Relaxed structures: KNbO3

One point defect at a time was put into strained KNbO3: O vacancy (site 2 of 2); Nb vacancy. The perfect cell has 30 atoms. Its lattice was held, and the atoms relaxed.

KNbO3 (Amm2), under -1% of biaxial strain in the (100) plane, relaxed in PBEsol (VASP):
{"group": "Amm2", "cell": {"a": 3.982, "b": 5.625, "c": 5.641}, "sites": [["K", "2b", 0.5, 0, 0.4846], ["Nb", "2a", 0, 0, 0.995], ["O", "2b", 0.5, 0, 0.9707], ["O", "4d", 0, 0.2499, 0.2209]]}

A neutral O vacancy (site 2 of 2) in KNbO3 (Amm2), under -1% of biaxial strain in the (100) plane, 30-atom cell, spin-polarized, relaxed in PBEsol (VASP):
29
Lattice="3.9946 -3.983 -3.982 -3.9946 3.983 -3.982 7.9544 3.9829 0" pbc="T T T"
O 4.084 -0.172 -5.973
K -1.926 1.924 -5.973
K 6.012 1.858 -5.973
K 2.113 1.955 -5.973
O 4.04 3.984 -5.973
O 2.032 -0.088 -4.08
O 0.076 1.86 -4.091
O 8.049 1.953 -4.091
O 6.093 3.901 -4.081
Nb 4.074 -0.079 -3.984
O 6.06 -0.085 -3.982
Nb 8.046 -0.091 -3.98
O 4.062 1.906 -4.027
Nb 0.079 3.904 -3.98
O 2.065 3.898 -3.982
Nb 4.051 3.892 -3.984
O 4.071 -2.123 -3.873
Nb 0.085 -0.085 -3.883
O 10.087 -0.082 -3.883
O -1.963 3.895 -3.884
O 0.067 5.889 -3.937
O 4.054 5.936 -3.873
O 0.086 -0.083 -1.991
O 4.006 -0.048 -1.991
K 2.109 1.941 -1.991
K 6.016 1.872 -1.991
O 4.12 3.861 -1.991
K 6.056 5.872 -1.991
Nb 0.085 -0.085 -0.099

A neutral Nb vacancy in KNbO3 (Amm2), under -1% of biaxial strain in the (100) plane, 30-atom cell, spin-polarized, relaxed in PBEsol (VASP):
29
Lattice="3.9946 -3.983 -3.982 -3.9946 3.983 -3.982 7.9544 3.9829 0" pbc="T T T"
Nb 0.012 0.011 -7.85
O 4.106 -0.145 -6.075
O 0.04 0.082 -6.098
K 2.066 1.883 -5.926
O 4.173 3.848 -5.928
K 6.152 2.041 -5.845
K 1.855 -1.773 -5.734
O 4.116 -2.062 -4.117
O 10.068 -0.107 -4.088
O -1.889 3.829 -4.091
O 4.046 5.896 -4.06
O 6.155 -0.153 -4.004
O 2.29 0.084 -3.957
O 4.258 1.951 -3.962
O 2.06 3.773 -3.997
Nb 0.011 4.108 -3.984
O 0.11 5.88 -4.049
Nb 4.07 -0.03 -3.943
Nb 8.034 0.084 -3.896
O 8.058 1.854 -3.917
Nb 3.928 3.958 -3.921
O 6.221 3.973 -3.885
O -0.676 0.683 -3.364
O 7.868 4.059 -2.319
K 2.001 -1.96 -2.061
K 2.041 1.921 -2.015
K 6.082 1.979 -2.018
O 4.08 3.945 -2.034
O 4.174 -0.247 -1.948
